Relaxed structures from a DFT study of interstitial Fe in InN (P63mc)

They can include metastable forms and reference structures, such as a clean host or a free molecule. Learned potentials proposed many of the starting structures, and made any amorphous part.

A periodic cell (FeIn36N36, charge +2, atomic moments summing to 3.7 μB), relaxed in r2SCAN:
73
Lattice="10.6423 0 0 5.3212 9.2165 0 0 0 11.4437" pbc="T T T"
Fe 5.316 9.208 1.737
N 10.648 1.913 2.123
N 3.589 2.067 2.119
N 7.058 2.07 2.12
N 5.326 5.071 2.119
N 8.864 5.112 2.138
N 12.425 5.112 2.137
N 10.645 8.197 2.136
N 6.986 8.257 2.124
N 14.3 8.25 2.123
In 5.323 1.023 2.843
In 3.552 4.092 2.843
In 7.096 4.093 2.846
In 10.644 4.092 2.812
In 8.871 7.164 2.81
In 12.417 7.164 2.811
In 1.959 1.125 3.021
In 8.685 1.13 3.028
In 5.325 6.949 3.028
N 5.328 1.03 5.001
N 3.559 4.098 5.002
N 7.1 4.098 5.005
N 10.649 4.086 4.968
N 8.863 7.179 4.966
N 12.436 7.178 4.966
N 1.798 1.037 5.112
N 8.857 1.039 5.117
N 5.329 7.149 5.117
In 10.651 2.076 5.743
In 8.878 5.126 5.675
In 12.424 5.124 5.674
In 7.123 8.185 5.743
In 10.65 8.196 5.673
In 14.178 8.185 5.743
In 3.594 2.074 5.756
In 7.061 2.075 5.76
In 5.329 5.077 5.761
N 8.868 5.117 7.843
N 12.418 5.116 7.841
N 10.642 8.192 7.841
N 3.563 2.055 7.897
N 7.079 2.055 7.901
N 10.643 2.057 7.894
N 5.322 5.099 7.901
N 7.105 8.184 7.894
N 14.18 8.185 7.895
In 1.785 1.028 8.525
In 8.857 1.029 8.526
In 10.642 4.115 8.542
In 5.322 7.154 8.526
In 8.886 7.155 8.541
In 12.397 7.155 8.539
In 5.321 1.011 8.572
In 3.538 4.099 8.573
In 7.105 4.1 8.575
N 1.798 1.035 10.696
N 5.33 1.023 10.736
N 8.863 1.034 10.697
N 3.553 4.1 10.736
N 7.105 4.099 10.738
N 10.65 4.123 10.723
N 5.33 7.155 10.697
N 8.898 7.157 10.721
N 12.4 7.156 10.719
In 10.653 2.078 11.279
In 7.129 8.182 11.278
In 14.169 8.178 11.272
In 3.559 2.053 11.39
In 7.101 2.052 11.39
In 5.329 5.121 11.39
In 8.869 5.117 11.41
In 12.433 5.117 11.409
In 10.65 8.205 11.409

A periodic cell (FeIn36N36, charge +4, atomic moments summing to 1.9 μB), relaxed in r2SCAN:
73
Lattice="10.6423 0 0 5.3212 9.2165 0 0 0 11.4437" pbc="T T T"
Fe 5.319 9.204 1.838
N 10.642 1.773 2.074
N 3.583 2.063 2.102
N 7.061 2.069 2.102
N 5.328 5.071 2.102
N 8.86 5.11 2.126
N 12.438 5.107 2.125
N 10.65 8.207 2.126
N 6.862 8.323 2.097
N 14.418 8.318 2.094
In 5.323 1.033 2.841
In 3.561 4.087 2.842
In 7.094 4.09 2.845
In 10.645 4.15 2.831
In 8.928 7.133 2.834
In 12.378 7.138 2.831
In 2.002 1.16 3.081
In 8.638 1.163 3.084
In 5.329 6.885 3.089
N 5.326 1.033 4.992
N 3.559 4.098 4.993
N 7.096 4.099 4.998
N 10.647 4.085 4.962
N 8.856 7.184 4.964
N 12.437 7.183 4.962
N 1.794 1.042 5.139
N 8.854 1.043 5.141
N 5.326 7.148 5.144
In 8.866 5.122 5.684
In 12.432 5.121 5.681
In 10.65 8.21 5.684
In 3.606 2.084 5.774
In 7.045 2.085 5.777
In 10.647 2.084 5.768
In 5.327 5.06 5.781
In 7.123 8.187 5.765
In 14.173 8.187 5.765
N 8.869 5.119 7.845
N 12.416 5.117 7.842
N 10.64 8.19 7.844
N 3.567 2.057 7.902
N 7.07 2.06 7.905
N 10.641 2.062 7.908
N 5.321 5.091 7.908
N 7.108 8.181 7.904
N 14.176 8.182 7.905
In 1.791 1.03 8.506
In 8.847 1.032 8.505
In 10.642 4.12 8.543
In 5.321 7.145 8.507
In 8.889 7.154 8.545
In 12.393 7.152 8.54
In 5.319 1.012 8.574
In 3.536 4.098 8.574
In 7.106 4.1 8.576
N 1.803 1.032 10.678
N 5.332 1.022 10.738
N 8.858 1.035 10.676
N 3.557 4.097 10.737
N 7.108 4.097 10.738
N 10.653 4.116 10.736
N 5.332 7.148 10.679
N 8.896 7.158 10.738
N 12.409 7.158 10.733
In 10.652 2.053 11.203
In 7.11 8.189 11.213
In 14.193 8.19 11.204
In 3.557 2.049 11.367
In 7.104 2.049 11.368
In 5.332 5.12 11.367
In 8.866 5.112 11.395
In 12.44 5.113 11.391
In 10.653 8.209 11.391

A periodic cell (FeIn36N36, charge +4, atomic moments summing to 3.8 μB), relaxed in r2SCAN:
73
Lattice="10.6423 0 0 5.3212 9.2165 0 0 0 11.4437" pbc="T T T"
Fe 10.641 0.002 1.548
N 10.647 1.861 2.111
N 3.586 2.066 2.127
N 7.061 2.069 2.128
N 5.326 5.073 2.127
N 8.862 5.112 2.146
N 12.429 5.112 2.142
N 10.644 8.201 2.141
N 6.936 8.288 2.109
N 14.348 8.28 2.111
In 10.645 4.096 2.82
In 8.873 7.165 2.815
In 12.41 7.162 2.818
In 5.323 1.03 2.853
In 3.557 4.088 2.852
In 7.09 4.09 2.857
In 1.954 1.124 3.024
In 8.689 1.124 3.024
In 5.323 6.96 3.019
N 5.33 1.036 5.01
N 3.564 4.094 5.011
N 7.096 4.093 5.016
N 10.65 4.078 4.971
N 8.856 7.183 4.966
N 12.442 7.181 4.968
N 1.793 1.034 5.115
N 8.864 1.034 5.115
N 5.329 7.154 5.112
In 8.876 5.125 5.664
In 12.429 5.123 5.664
In 10.651 8.2 5.663
In 3.591 2.071 5.76
In 7.07 2.07 5.764
In 10.651 2.071 5.756
In 5.33 5.083 5.762
In 7.119 8.185 5.753
In 14.183 8.185 5.751
N 8.866 5.117 7.83
N 12.42 5.115 7.83
N 10.642 8.195 7.829
N 3.557 2.051 7.907
N 7.088 2.052 7.912
N 10.642 2.058 7.917
N 5.322 5.104 7.91
N 7.104 8.183 7.913
N 14.181 8.184 7.91
In 1.782 1.025 8.538
In 8.858 1.022 8.544
In 10.64 4.126 8.528
In 8.895 7.148 8.527
In 12.385 7.148 8.524
In 5.318 7.152 8.54
In 5.318 1.008 8.576
In 3.533 4.097 8.576
In 7.104 4.098 8.577
N 1.774 1.022 10.734
N 5.33 1.025 10.735
N 8.888 1.021 10.742
N 3.553 4.098 10.735
N 7.106 4.098 10.736
N 10.648 4.159 10.706
N 8.924 7.141 10.705
N 12.374 7.142 10.703
N 5.329 7.176 10.735
In 10.654 2.142 11.237
In 14.121 8.147 11.241
In 7.178 8.152 11.237
In 3.562 2.053 11.407
In 7.099 2.054 11.408
In 5.33 5.114 11.406
In 8.864 5.118 11.425
In 12.439 5.117 11.42
In 10.651 8.212 11.419

A periodic cell (FeIn36N36, atomic moments summing to 2.2 μB), relaxed in r2SCAN:
73
Lattice="10.6423 0 0 5.3212 9.2165 0 0 0 11.4437" pbc="T T T"
Fe 5.315 9.029 1.796
N 10.65 1.981 2.144
N 3.585 2.075 2.128
N 7.066 2.073 2.128
N 5.327 5.081 2.126
N 8.866 5.128 2.136
N 12.424 5.127 2.137
N 10.644 8.204 2.138
N 7.067 8.273 2.101
N 14.216 8.261 2.104
In 5.324 1.028 2.84
In 3.545 4.1 2.836
In 7.105 4.099 2.837
In 10.643 4.1 2.813
In 8.865 7.179 2.803
In 12.416 7.177 2.806
In 1.901 1.142 2.984
In 8.749 1.143 2.987
In 5.32 6.955 3.061
N 5.327 1.032 5.002
N 3.551 4.099 4.998
N 7.104 4.098 5.001
N 10.649 4.103 4.979
N 8.865 7.181 4.968
N 12.431 7.181 4.97
N 1.796 1.045 5.098
N 8.858 1.046 5.101
N 5.328 7.137 5.155
In 3.587 2.072 5.744
In 7.068 2.072 5.746
In 10.65 2.083 5.728
In 8.878 5.133 5.68
In 12.422 5.131 5.68
In 7.127 8.198 5.732
In 10.649 8.196 5.674
In 14.172 8.198 5.731
In 5.329 5.058 5.757
N 10.644 8.192 7.844
N 3.564 2.054 7.89
N 7.082 2.054 7.891
N 10.644 2.061 7.876
N 5.324 5.082 7.893
N 8.87 5.117 7.851
N 12.42 5.117 7.851
N 7.11 8.191 7.883
N 14.18 8.191 7.883
In 1.779 1.034 8.527
In 8.866 1.034 8.526
In 5.324 7.146 8.492
In 8.884 7.159 8.549
In 12.403 7.159 8.547
In 5.322 1.012 8.571
In 3.539 4.094 8.581
In 7.108 4.094 8.58
In 10.644 4.106 8.557
N 5.33 7.127 10.64
N 1.794 1.041 10.685
N 5.328 1.022 10.734
N 8.861 1.04 10.684
N 3.552 4.095 10.744
N 7.104 4.092 10.742
N 10.648 4.095 10.729
N 8.888 7.16 10.721
N 12.409 7.159 10.72
In 7.1 8.188 11.291
In 14.2 8.184 11.284
In 3.553 2.043 11.401
In 7.105 2.042 11.401
In 10.65 2.039 11.37
In 5.331 5.124 11.394
In 8.875 5.116 11.411
In 12.423 5.115 11.411
In 10.649 8.198 11.413

A periodic cell (FeIn36N36, atomic moments summing to 3.7 μB), relaxed in r2SCAN:
73
Lattice="10.6423 0 0 5.3212 9.2165 0 0 0 11.4437" pbc="T T T"
Fe 5.321 9.215 1.723
N 10.652 1.92 2.12
N 3.594 2.072 2.12
N 7.058 2.074 2.118
N 5.326 5.072 2.117
N 8.867 5.116 2.14
N 12.425 5.116 2.14
N 10.646 8.198 2.14
N 6.989 8.261 2.114
N 14.301 8.254 2.122
In 5.325 1.023 2.845
In 3.552 4.096 2.844
In 7.097 4.095 2.846
In 10.644 4.09 2.812
In 8.864 7.169 2.811
In 12.422 7.168 2.813
In 1.957 1.129 3.021
In 8.691 1.13 3.021
In 5.326 6.956 3.022
N 5.327 1.025 5.005
N 3.556 4.092 5.003
N 7.097 4.092 5.006
N 10.648 4.08 4.97
N 8.862 7.174 4.97
N 12.432 7.173 4.97
N 1.796 1.031 5.115
N 8.857 1.032 5.117
N 5.327 7.144 5.118
In 10.649 2.071 5.744
In 8.878 5.12 5.672
In 12.422 5.12 5.673
In 7.123 8.179 5.745
In 10.65 8.189 5.674
In 14.176 8.18 5.742
In 3.593 2.069 5.755
In 7.063 2.07 5.757
In 5.328 5.072 5.756
N 8.871 5.119 7.841
N 12.422 5.119 7.841
N 10.646 8.193 7.843
N 3.567 2.057 7.897
N 7.082 2.057 7.899
N 10.645 2.059 7.897
N 5.324 5.099 7.899
N 7.109 8.186 7.897
N 14.183 8.186 7.896
In 1.788 1.03 8.526
In 8.859 1.028 8.526
In 10.645 4.117 8.541
In 5.323 7.152 8.524
In 8.89 7.155 8.542
In 12.399 7.155 8.542
In 5.323 1.01 8.572
In 3.539 4.099 8.573
In 7.108 4.101 8.571
N 1.795 1.037 10.695
N 5.325 1.022 10.734
N 8.857 1.036 10.696
N 3.548 4.101 10.736
N 7.103 4.101 10.733
N 10.645 4.127 10.719
N 5.324 7.153 10.693
N 8.896 7.157 10.72
N 12.397 7.157 10.72
In 10.649 2.083 11.281
In 7.127 8.181 11.278
In 14.168 8.18 11.279
In 3.558 2.053 11.395
In 7.096 2.054 11.393
In 5.328 5.12 11.392
In 8.866 5.12 11.418
In 12.429 5.119 11.415
In 10.648 8.204 11.415

A periodic cell (FeIn36N36, charge +1, atomic moments summing to 1.2 μB), relaxed in r2SCAN:
73
Lattice="10.6423 0 0 5.3212 9.2165 0 0 0 11.4437" pbc="T T T"
Fe 5.389 9.201 1.827
N 10.635 1.905 2.109
N 3.585 2.064 2.116
N 7.054 2.071 2.115
N 5.323 5.07 2.116
N 8.864 5.112 2.134
N 12.425 5.115 2.137
N 6.984 8.236 2.089
N 10.65 8.197 2.137
N 14.333 8.281 2.115
In 5.322 1.022 2.84
In 3.55 4.089 2.838
In 7.097 4.093 2.841
In 10.638 4.092 2.81
In 8.87 7.16 2.804
In 12.419 7.165 2.815
In 1.955 1.147 3.041
In 8.684 1.122 3.017
In 5.294 6.938 3.042
N 5.329 1.028 4.999
N 3.557 4.095 4.997
N 7.1 4.096 5.001
N 10.65 4.086 4.968
N 8.864 7.177 4.964
N 12.436 7.177 4.969
N 1.8 1.037 5.128
N 8.856 1.038 5.112
N 5.327 7.143 5.13
In 10.645 2.077 5.744
In 8.878 5.124 5.676
In 12.425 5.122 5.676
In 7.124 8.181 5.745
In 10.65 8.194 5.675
In 14.175 8.188 5.745
In 3.601 2.075 5.757
In 7.063 2.073 5.755
In 5.329 5.068 5.759
N 8.869 5.117 7.844
N 12.419 5.12 7.846
N 10.645 8.191 7.843
N 3.567 2.057 7.895
N 7.078 2.057 7.895
N 10.64 2.06 7.891
N 5.322 5.095 7.896
N 7.106 8.184 7.895
N 14.178 8.188 7.891
In 1.784 1.033 8.515
In 8.856 1.03 8.523
In 10.643 4.114 8.548
In 5.316 7.15 8.513
In 8.888 7.155 8.544
In 5.322 1.01 8.572
In 3.538 4.099 8.576
In 7.105 4.099 8.573
In 12.402 7.158 8.551
N 1.795 1.043 10.677
N 5.326 1.024 10.735
N 8.858 1.037 10.687
N 3.552 4.099 10.739
N 7.102 4.101 10.735
N 10.648 4.117 10.726
N 5.32 7.15 10.675
N 8.891 7.162 10.722
N 12.41 7.164 10.731
In 10.647 2.062 11.294
In 7.107 8.191 11.259
In 14.19 8.195 11.3
In 3.552 2.049 11.386
In 7.1 2.052 11.387
In 5.328 5.127 11.387
In 8.867 5.12 11.408
In 12.43 5.12 11.408
In 10.649 8.203 11.408

A periodic cell (FeIn36N36, charge +1, atomic moments summing to 3 μB), relaxed in r2SCAN:
73
Lattice="10.6423 0 0 5.3212 9.2165 0 0 0 11.4437" pbc="T T T"
Fe 10.641 0 1.728
N 10.652 1.915 2.122
N 3.592 2.07 2.12
N 7.058 2.071 2.12
N 5.326 5.071 2.118
N 8.866 5.114 2.138
N 12.425 5.114 2.139
N 10.645 8.197 2.14
N 6.985 8.26 2.113
N 14.301 8.251 2.122
In 5.325 1.022 2.845
In 3.552 4.094 2.843
In 7.098 4.094 2.846
In 10.644 4.091 2.812
In 8.866 7.166 2.81
In 12.42 7.165 2.812
In 1.96 1.126 3.02
In 8.688 1.127 3.024
In 5.325 6.954 3.023
N 5.328 1.028 5.004
N 3.558 4.094 5.003
N 7.098 4.095 5.006
N 10.649 4.083 4.969
N 8.864 7.175 4.968
N 12.434 7.176 4.969
N 1.798 1.033 5.113
N 8.857 1.035 5.116
N 5.329 7.147 5.117
In 10.651 2.073 5.743
In 8.878 5.122 5.674
In 12.423 5.121 5.672
In 7.124 8.181 5.745
In 10.65 8.192 5.674
In 14.178 8.181 5.743
In 3.594 2.071 5.756
In 7.063 2.072 5.757
In 5.328 5.075 5.757
N 8.869 5.118 7.842
N 12.419 5.117 7.841
N 10.644 8.192 7.842
N 3.564 2.055 7.897
N 7.08 2.055 7.899
N 10.643 2.057 7.895
N 5.322 5.099 7.899
N 7.106 8.185 7.897
N 14.181 8.185 7.896
In 1.786 1.029 8.526
In 8.857 1.028 8.527
In 10.643 4.116 8.541
In 5.321 7.152 8.525
In 8.889 7.154 8.542
In 12.397 7.154 8.542
In 5.321 1.01 8.572
In 3.537 4.099 8.573
In 7.106 4.1 8.572
N 1.796 1.038 10.697
N 5.328 1.023 10.736
N 8.86 1.036 10.698
N 3.551 4.101 10.736
N 7.104 4.101 10.734
N 10.648 4.126 10.72
N 5.327 7.154 10.695
N 8.898 7.158 10.72
N 12.398 7.157 10.72
In 10.65 2.083 11.28
In 7.128 8.182 11.276
In 14.169 8.18 11.277
In 3.558 2.054 11.393
In 7.099 2.055 11.393
In 5.33 5.122 11.392
In 8.867 5.119 11.414
In 12.43 5.119 11.413
In 10.649 8.205 11.414

A periodic cell (FeIn36N36, charge +3, atomic moments summing to 4.5 μB), relaxed in r2SCAN:
73
Lattice="10.6423 0 0 5.3212 9.2165 0 0 0 11.4437" pbc="T T T"
Fe 15.957 9.214 1.531
N 10.645 1.869 2.109
N 3.583 2.065 2.127
N 7.061 2.069 2.127
N 5.325 5.074 2.126
N 8.861 5.113 2.143
N 12.428 5.111 2.141
N 10.644 8.201 2.141
N 6.941 8.283 2.106
N 14.338 8.275 2.112
In 10.643 4.098 2.821
In 8.871 7.165 2.818
In 12.413 7.163 2.821
In 5.322 1.03 2.856
In 3.556 4.089 2.856
In 7.091 4.091 2.86
In 1.949 1.122 3.021
In 8.69 1.125 3.026
In 5.322 6.96 3.022
N 5.33 1.035 5.011
N 3.562 4.094 5.012
N 7.096 4.093 5.016
N 10.649 4.079 4.97
N 8.856 7.182 4.967
N 12.442 7.181 4.969
N 1.791 1.033 5.112
N 8.864 1.034 5.115
N 5.329 7.154 5.112
In 8.873 5.123 5.668
In 12.427 5.121 5.667
In 10.649 8.199 5.667
In 3.59 2.07 5.762
In 7.068 2.071 5.768
In 10.65 2.073 5.757
In 5.329 5.08 5.765
In 7.119 8.184 5.755
In 14.182 8.185 5.756
N 8.865 5.115 7.833
N 12.422 5.114 7.832
N 10.642 8.196 7.833
N 3.556 2.05 7.91
N 7.089 2.05 7.917
N 10.643 2.057 7.917
N 5.323 5.105 7.914
N 7.104 8.184 7.915
N 14.182 8.184 7.917
In 1.783 1.026 8.536
In 8.863 1.025 8.542
In 10.643 4.129 8.521
In 8.899 7.149 8.521
In 12.386 7.149 8.518
In 5.323 7.154 8.537
In 5.322 1.01 8.572
In 3.537 4.099 8.571
In 7.109 4.1 8.572
N 1.775 1.023 10.738
N 5.332 1.023 10.737
N 8.89 1.02 10.748
N 3.553 4.099 10.736
N 7.108 4.098 10.737
N 10.649 4.16 10.706
N 8.925 7.141 10.706
N 12.372 7.141 10.703
N 5.329 7.177 10.741
In 10.656 2.146 11.24
In 14.117 8.144 11.236
In 7.181 8.151 11.237
In 3.565 2.054 11.404
In 7.096 2.055 11.405
In 5.331 5.11 11.403
In 8.863 5.116 11.42
In 12.438 5.115 11.417
In 10.649 8.211 11.417

A periodic cell (FeIn70N70, charge +2, atomic moments summing to 3.7 μB), relaxed in r2SCAN:
141
Lattice="10.6423 6.1444 -5.7219 3.5474 12.2887 5.7219 12.4161 -3.0722 5.7219" pbc="T T T"
Fe 10.638 6.141 -3.966
N 8.979 5.183 -3.592
N 12.302 5.186 -3.585
N 10.644 8.06 -3.586
In 7.109 4.104 -2.897
In 10.641 3.863 -2.697
In 8.665 7.282 -2.697
In 12.62 7.285 -2.7
N 1.8 1.037 -0.744
N 7.122 4.11 -0.736
N 14.167 4.11 -0.73
N 17.721 4.102 -0.71
N 15.964 7.175 -0.705
N 10.645 10.212 -0.729
N 14.197 10.235 -0.705
N 12.414 13.293 -0.71
N 10.643 4.07 -0.604
N 8.847 7.181 -0.604
N 12.442 7.182 -0.605
In 10.641 1.995 0.049
In 3.567 2.058 -0.042
In 7.108 2.058 -0.025
In 14.189 2.056 -0.023
In 5.337 5.125 -0.025
In 8.861 5.115 0.039
In 12.426 5.116 0.039
In 15.95 5.128 -0.021
In 19.494 5.123 -0.033
In 7.049 8.217 0.049
In 10.644 8.202 0.04
In 17.739 8.195 -0.003
In 12.417 11.248 -0.021
In 8.875 11.259 -0.023
In 15.968 11.263 -0.003
In 14.185 14.318 -0.033
In 14.237 8.219 0.057
N 3.619 2.088 2.133
N 7.119 2.062 2.143
N 14.207 2.056 2.147
N 17.768 2.06 2.142
N 5.346 5.133 2.143
N 15.936 5.129 2.147
N 19.441 5.157 2.14
N 12.41 11.237 2.147
N 8.885 11.275 2.147
N 14.188 14.257 2.14
N 10.67 14.357 2.142
N 5.291 -1.008 2.154
N 10.647 2.041 2.197
N 1.773 5.084 2.154
N 8.869 5.12 2.187
N 12.408 5.12 2.189
N 7.091 8.2 2.197
N 10.638 8.186 2.189
N 14.191 8.193 2.204
N 17.72 8.198 2.164
N 21.29 8.16 2.156
N 15.96 11.246 2.163
N 19.507 11.262 2.168
N 17.713 14.357 2.156
In 12.437 1.034 2.839
In 15.981 1.029 2.831
In 17.685 4.101 2.847
In 23.06 7.151 2.833
In 21.283 10.228 2.841
In 7.115 10.253 2.839
In 8.883 13.325 2.831
In 12.395 13.265 2.847
In 19.5 13.317 2.841
In 17.724 16.394 2.833
In 5.373 1.035 2.851
In 8.869 1.02 2.862
In 3.583 4.134 2.851
In 7.097 4.097 2.867
In 10.638 4.093 2.873
In 14.182 4.095 2.861
In 5.318 7.169 2.861
In 8.863 7.166 2.872
In 12.414 7.167 2.876
In 15.963 7.165 2.873
In 19.485 7.203 2.858
In 10.638 10.235 2.861
In 14.187 10.241 2.873
In 17.735 10.239 2.858
In 15.981 13.272 2.857
N 10.621 -2.037 4.983
N 8.865 1.025 5.027
N 12.426 1.045 5.017
N 15.982 1.031 5.003
N 7.094 4.093 5.029
N 10.639 4.092 5.036
N 14.188 4.09 5.025
N 17.739 4.098 5.012
N 5.322 7.161 5.027
N 8.865 7.164 5.036
N 12.412 7.164 5.039
N 15.966 7.162 5.039
N 19.513 7.165 5.023
N 3.549 10.212 4.982
N 7.12 10.236 5.016
N 10.638 10.24 5.025
N 14.188 10.243 5.039
N 17.741 10.241 5.027
N 21.288 10.229 5.009
N 8.886 13.323 5.003
N 12.421 13.311 5.012
N 15.963 13.314 5.023
N 19.505 13.319 5.009
N 23.035 13.297 5.001
In 12.419 -0.999 5.573
In 5.346 11.252 5.573
In 24.804 14.319 5.564
In 10.636 2.048 5.706
In 14.211 2.048 5.705
In 8.866 5.118 5.72
In 12.414 5.114 5.712
In 15.958 5.111 5.711
In 7.093 8.185 5.706
In 10.637 8.193 5.712
In 14.186 8.189 5.711
In 17.738 8.196 5.712
In 23.06 11.249 5.691
In 8.881 11.282 5.704
In 12.407 11.263 5.711
In 15.968 11.263 5.712
In 19.52 11.269 5.69
In 21.273 14.344 5.691
N 12.412 5.104 7.88
N 15.956 5.094 7.876
N 10.627 8.196 7.88
N 14.179 8.186 7.886
N 17.743 8.188 7.885
N 12.391 11.271 7.876
N 15.963 11.271 7.886
N 19.532 11.276 7.859
In 15.96 7.149 8.525
In 12.395 7.155 8.541
In 14.172 10.246 8.525
In 17.756 10.251 8.521
In 14.18 4.078 8.564
In 10.623 10.24 8.564

A periodic cell (FeIn70N70, charge +3, atomic moments summing to 4.6 μB), relaxed in r2SCAN:
141
Lattice="10.6423 6.1444 -5.7219 3.5474 12.2887 5.7219 12.4161 -3.0722 5.7219" pbc="T T T"
Fe 10.639 6.148 -4.185
N 9.028 5.214 -3.615
N 12.261 5.212 -3.611
N 10.643 8.017 -3.609
In 7.1 4.101 -2.897
In 10.634 3.877 -2.712
In 8.671 7.273 -2.709
In 12.611 7.282 -2.706
N 1.769 1.021 -0.708
N 7.124 4.112 -0.745
N 14.16 4.119 -0.74
N 17.722 4.101 -0.708
N 15.963 7.177 -0.705
N 10.648 10.205 -0.738
N 14.197 10.234 -0.705
N 12.413 13.296 -0.709
N 10.642 4.081 -0.622
N 8.856 7.175 -0.621
N 12.435 7.179 -0.617
In 10.632 2.005 0.041
In 3.566 2.059 -0.033
In 7.103 2.059 -0.026
In 14.181 2.064 -0.029
In 5.334 5.122 -0.026
In 8.859 5.115 0.041
In 12.423 5.119 0.045
In 15.946 5.133 -0.022
In 19.486 5.126 -0.021
In 7.052 8.206 0.041
In 10.644 8.201 0.046
In 17.735 8.194 0.003
In 12.419 11.244 -0.022
In 8.878 11.25 -0.028
In 15.965 11.261 0.003
In 14.183 14.311 -0.024
In 14.233 8.217 0.058
N 3.611 2.084 2.135
N 7.115 2.062 2.141
N 14.213 2.067 2.141
N 17.771 2.062 2.141
N 5.343 5.13 2.141
N 15.936 5.133 2.146
N 19.443 5.151 2.146
N 12.414 11.237 2.146
N 8.896 11.277 2.142
N 14.183 14.265 2.144
N 10.672 14.361 2.141
N 5.283 -1.006 2.154
N 10.638 2.049 2.189
N 1.77 5.078 2.154
N 8.866 5.119 2.184
N 12.406 5.122 2.192
N 21.287 8.15 2.159
N 7.093 8.19 2.189
N 10.638 8.186 2.192
N 14.189 8.193 2.206
N 17.718 8.197 2.169
N 15.957 11.248 2.169
N 19.5 11.26 2.173
N 17.701 14.363 2.158
In 15.979 1.032 2.831
In 12.435 1.06 2.817
In 23.059 7.143 2.828
In 7.135 10.241 2.816
In 21.275 10.222 2.843
In 8.883 13.325 2.831
In 19.489 13.315 2.843
In 17.713 16.401 2.826
In 5.371 1.038 2.854
In 8.866 1.025 2.863
In 3.583 4.132 2.854
In 7.096 4.097 2.869
In 10.634 4.098 2.874
In 14.184 4.103 2.865
In 17.679 4.103 2.851
In 5.32 7.166 2.862
In 8.865 7.162 2.873
In 12.415 7.169 2.884
In 15.96 7.167 2.88
In 19.479 7.2 2.866
In 10.646 10.235 2.865
In 14.187 10.239 2.88
In 17.73 10.237 2.866
In 12.394 13.261 2.851
In 15.974 13.272 2.865
N 10.647 -2.054 5.027
N 8.866 1.02 5.028
N 15.976 1.024 5.002
N 12.425 1.095 5.001
N 7.091 4.092 5.031
N 10.634 4.099 5.035
N 14.194 4.102 5.028
N 17.733 4.095 5.015
N 5.317 7.164 5.027
N 8.868 7.159 5.035
N 12.413 7.166 5.049
N 19.51 7.16 5.032
N 3.545 10.241 5.022
N 7.159 10.213 5.001
N 10.65 10.241 5.029
N 17.735 10.239 5.04
N 21.277 10.221 5.012
N 8.876 13.323 5.002
N 12.415 13.309 5.016
N 15.956 13.315 5.032
N 19.49 13.315 5.012
N 22.99 13.273 4.99
N 15.966 7.167 5.051
N 14.19 10.243 5.051
In 12.416 -0.923 5.518
In 5.405 11.215 5.517
In 24.74 14.28 5.518
In 10.62 2.065 5.711
In 14.224 2.069 5.708
In 8.861 5.116 5.726
In 12.412 5.114 5.71
In 15.96 5.119 5.721
In 7.098 8.165 5.71
In 10.634 8.193 5.71
In 14.186 8.19 5.722
In 17.739 8.195 5.721
In 23.047 11.226 5.693
In 8.902 11.285 5.707
In 12.413 11.263 5.723
In 15.966 11.266 5.722
In 19.513 11.267 5.695
In 21.246 14.346 5.693
N 12.406 5.093 7.879
N 15.954 5.099 7.894
N 10.613 8.198 7.879
N 14.172 8.183 7.911
N 17.745 8.184 7.909
N 12.394 11.267 7.897
N 15.959 11.277 7.91
N 19.522 11.273 7.872
In 12.372 7.143 8.523
In 15.957 7.151 8.531
In 14.172 10.243 8.534
In 17.749 10.248 8.524
In 14.174 4.073 8.566
In 10.614 10.239 8.567

A periodic cell (FeIn36N36, charge +3, net moment 5 μB), relaxed in HSE06:
73
Lattice="10.6423 0 0 5.3212 9.2165 0 0 0 11.4437" pbc="T T T"
Fe 15.956 9.212 1.52
N 10.646 1.859 2.1
N 3.582 2.064 2.138
N 7.063 2.067 2.138
N 5.325 5.077 2.137
N 8.863 5.114 2.142
N 12.424 5.113 2.142
N 10.643 8.197 2.142
N 6.935 8.286 2.098
N 14.345 8.278 2.103
In 10.642 4.099 2.825
In 8.874 7.163 2.824
In 12.409 7.161 2.827
In 5.322 1.027 2.86
In 3.554 4.09 2.859
In 7.092 4.092 2.862
In 1.947 1.12 3.02
In 8.694 1.122 3.024
In 5.322 6.965 3.023
N 5.329 1.035 5.014
N 3.562 4.095 5.014
N 7.095 4.094 5.018
N 10.649 4.08 4.97
N 8.858 7.181 4.969
N 12.44 7.181 4.971
N 1.794 1.035 5.107
N 8.861 1.036 5.109
N 5.328 7.152 5.108
In 8.872 5.122 5.674
In 12.428 5.121 5.674
In 7.117 8.187 5.75
In 10.649 8.201 5.674
In 3.589 2.071 5.767
In 7.068 2.071 5.771
In 10.649 2.07 5.751
In 5.328 5.082 5.77
In 14.182 8.187 5.751
N 8.864 5.115 7.837
N 12.424 5.113 7.836
N 10.643 8.197 7.836
N 3.559 2.051 7.913
N 7.088 2.05 7.918
N 10.644 2.056 7.909
N 5.324 5.105 7.917
N 7.105 8.184 7.909
N 14.183 8.184 7.91
In 1.785 1.027 8.533
In 8.863 1.026 8.537
In 10.643 4.128 8.514
In 8.899 7.149 8.514
In 12.387 7.149 8.512
In 5.323 7.155 8.535
In 5.322 1.01 8.578
In 3.539 4.099 8.577
In 7.107 4.099 8.578
N 1.772 1.02 10.738
N 5.332 1.025 10.745
N 8.895 1.017 10.747
N 3.555 4.099 10.744
N 7.106 4.098 10.745
N 10.649 4.163 10.7
N 8.93 7.138 10.7
N 12.368 7.138 10.697
N 5.33 7.185 10.743
In 10.655 2.153 11.224
In 7.191 8.147 11.223
In 14.107 8.14 11.219
In 3.562 2.054 11.412
In 7.1 2.053 11.413
In 5.33 5.115 11.412
In 8.864 5.116 11.417
In 12.437 5.115 11.415
In 10.649 8.21 11.415
